Relaxed structures: Ta4Ir5

In Ta4Ir5, a fraction x of the Ta atoms was replaced by Nb. Every composition used one cell of 9 atoms with 4 of these sites, and the atoms and the lattice relaxed.

Ta4Ir5 (I4/mmm), relaxed in PBEsol:
{"group": "I4/mmm", "cell": {"a": 8.47, "c": 3.905}, "sites": [["Ir", "2a", 0, 0, 0], ["Ir", "8h", 0.1646, 0.1646, 0.5], ["Ta", "8i", 0, 0.3152, 0]]}

Ta3NbIr5 (Imm2), relaxed in PBEsol:
{"group": "Imm2", "cell": {"a": 3.9, "b": 8.472, "c": 8.481}, "sites": [["Ir", "2a", 0, 0, 0.9998], ["Ir", "4d", 0, 0.3348, 0.336], ["Ir", "4d", 0, 0.3355, 0.6649], ["Nb", "2a", 0, 0, 0.6842], ["Ta", "2a", 0, 0, 0.3139], ["Ta", "4d", 0, 0.315, 0.0002]]}

Ta3NbIr5 (Imm2), relaxed in HSE06 (doubtful: the cells may differ in a second way, such as a distortion that only some of them made, so their differences needn't come from the stated change):
{"group": "Imm2", "cell": {"a": 3.917, "b": 8.3, "c": 8.681}, "sites": [["Ir", "2a", 0, 0, 0.9999], ["Ir", "4d", 0, 0.3284, 0.6577], ["Ir", "4d", 0, 0.3285, 0.3426], ["Nb", "2a", 0, 0, 0.6934], ["Ta", "2a", 0, 0, 0.3058], ["Ta", "4d", 0, 0.3226, 0.0001]]}

Ta2Nb2Ir5 (Immm), relaxed in PBEsol:
{"group": "Immm", "cell": {"a": 3.897, "b": 8.39, "c": 8.574}, "sites": [["Ir", "2a", 0, 0, 0], ["Ir", "8l", 0, 0.3319, 0.3389], ["Nb", "4i", 0, 0, 0.3105], ["Ta", "4g", 0, 0.3192, 0]]}

TaNb3Ir5 (Imm2), relaxed in PBEsol:
{"group": "Imm2", "cell": {"a": 3.889, "b": 8.505, "c": 8.473}, "sites": [["Ir", "2a", 0, 0, 0.9997], ["Ir", "4d", 0, 0.3358, 0.3353], ["Ir", "4d", 0, 0.3364, 0.6657], ["Nb", "2a", 0, 0, 0.6837], ["Nb", "4d", 0, 0.3139, 0.0001], ["Ta", "2a", 0, 0, 0.3143]]}

TaNb3Ir5 (Imm2), relaxed in HSE06 (doubtful: the cells may differ in a second way, such as a distortion that only some of them made, so their differences needn't come from the stated change):
{"group": "Imm2", "cell": {"a": 3.911, "b": 8.685, "c": 8.302}, "sites": [["Ir", "2a", 0, 0, 0.9997], ["Ir", "4d", 0, 0.3424, 0.6725], ["Ir", "4d", 0, 0.3426, 0.3288], ["Nb", "2a", 0, 0, 0.6765], ["Nb", "4d", 0, 0.3058, 0.0001], ["Ta", "2a", 0, 0, 0.3211]]}

Nb4Ir5 (I4/mmm), relaxed in PBEsol:
{"group": "I4/mmm", "cell": {"a": 8.495, "c": 3.882}, "sites": [["Ir", "2a", 0, 0, 0], ["Ir", "8h", 0.1644, 0.1644, 0.5], ["Nb", "8i", 0, 0.3145, 0]]}

Nb4Ir5 (I4/mmm), relaxed in HSE06 (doubtful: the cell's symmetry or starting geometry may have kept it from a lower structure):
{"group": "I4/mmm", "cell": {"a": 8.497, "c": 3.894}, "sites": [["Ir", "2a", 0, 0, 0], ["Ir", "8h", 0.1646, 0.1646, 0.5], ["Nb", "8i", 0, 0.3131, 0]]}
